Tetragonal K2AuI from first principles

K2AuI was built from K2AuBr (P4/mmm) by replacing Br by I.

VASP relaxed the cell in HSE06, with PBE PAW potentials (K_sv, I_GW, Au), a 450 eV cutoff, Gaussian smearing of 0.02 eV, 25% exact exchange screened at 0.2 1/Å, and energies, forces and stresses corrected to twice the k-points along each axis by r2SCAN's change. A copy was also relaxed with r2SCAN (VASP), the machine-learned potential PET-OMAD-S and mBEEF (VASP).

Computing times, on virtual CPUs of a shared Intel Xeon server
Method | k-points | One run
HSE06 (VASP) | 5×5×4 | 5.1 min on 6 CPUs
r2SCAN (VASP) | 6×6×5 | 86 s on 1 CPU
mBEEF (VASP) | 6×6×5 | 1.7 min on 1 CPU
revTPSS (VASP) | 6×6×5 | 2.2 min on 1 CPU
DD-RSH-CAM (VASP) | 4×4×3 | 3.9 min on 2 CPUs
HSE06+BSE (VASP) | 6×6×5 | 12 min on 16 CPUs
PET-OMAD-S | n/a | under 1 s on 1 CPU
One run is the wall time to compute the 4-atom cell from scratch, at fixed geometry with those k-points, plus any analysis of its bands, orbitals and charges, which differs between methods. One run of DD-RSH-CAM (VASP) leaves out the run for its permittivity. Semilocal runs correct the energies, forces and stresses of HSE06 (VASP) for a coarse k-mesh, and a single run's time leaves them out. The time of a method with +BSE in its name includes its semilocal bands and screening, but not the run whose gap it borrows.

Spin-orbit coupling is left out of the properties listed below, though the crystal holds I. The formation energy's elemental references include the I2 molecule. mBEEF is a meta-GGA that was fitted to molecules, solids and adsorption together. mBEEF typically makes a semiconductor's gap 0.5 eV too narrow.

The crystal is tetragonal (P4/mmm). Its primitive cell in extended XYZ format, in Å:
4
Lattice="4.971 0 0 0 4.971 0 0 0 7.0301" pbc="T T T"
K 0 0 0
K 2.485 2.485 3.515
I 2.485 2.485 0
Au 0 0 3.515

At 0 K, PBEsol in the program VASP finds a vibration that is very soft or unstable, though r2SCAN finds no imaginary vibration at the zone centre.

Property | Method and value
Band gap (eV) | HSE06 gives 3.16, r2SCAN gives 3.09, mBEEF gives 3.18
Formation energy (eV/atom) | HSE06 gives −0.928, r2SCAN gives −1.022, PET-OMAD-S gives −0.788, mBEEF gives −1.069
Volume per atom (Å³) | HSE06 gives 43.43, r2SCAN gives 41.37, PET-OMAD-S gives 39.88, mBEEF gives 43.13
Bulk modulus (GPa) | PET-OMAD-S gives 11
Harmonic-mean electron mass (m_e) | r2SCAN gives 0.415, mBEEF gives 0.460
Harmonic-mean hole mass (m_e) | r2SCAN gives 1.94, mBEEF gives 2.16

In HSE06 the gap is indirect. LDA in the program Quantum ESPRESSO disagrees on the volume per atom, giving 36.48 Å³. Excitons were added by the Bethe-Salpeter equation (HSE06+BSE, in VASP), on PBEsol bands moved rigidly to the gap of HSE06. In tests, such excitons' binding energies lay up to 35% above those of published calculations. The ions are held still. In a polar crystal their screening weakens the real binding, at times severalfold if it is well under 1 eV. HSE06's gap is often 1 to 3 eV too narrow in a wide-gap crystal, and about 1 eV in a thin film, which puts the excitons too low by as much, and an index up to 15% too high. In HSE06+BSE, the lowest direct exciton's binding energy is 0.87 eV and the lowest bright exciton's energy is 2.39 eV. The binding energy counts from the smallest direct gap, and that exciton is bright.